Relaxed structures: CoCu3

In CoCu3, every Co atom was replaced by Ni, Ru or Ir. Each began in the structure of CoCu3, and the atoms and the lattice relaxed within its symmetry.

NiCu3 (Fm-3m), relaxed in PBE:
{"group": "Fm-3m", "cell": {"a": 5.716}, "sites": [["Cu", "4b", 0, 0, 0.5], ["Cu", "8c", 0.25, 0.25, 0.25], ["Ni", "4a", 0, 0, 0]]}

RuCu3 (Fm-3m), spin-polarized, unstable to distortion according to a learned potential, relaxed in PBE:
{"group": "Fm-3m", "cell": {"a": 5.879}, "sites": [["Cu", "4b", 0, 0, 0.5], ["Cu", "8c", 0.25, 0.25, 0.25], ["Ru", "4a", 0, 0, 0]]}

IrCu3 (Fm-3m), held on the lattice of CoCu3, relaxed in PBE:
{"group": "Fm-3m", "cell": {"a": 5.737}, "sites": [["Cu", "4b", 0, 0, 0.5], ["Cu", "8c", 0.25, 0.25, 0.25], ["Ir", "4a", 0, 0, 0]]}
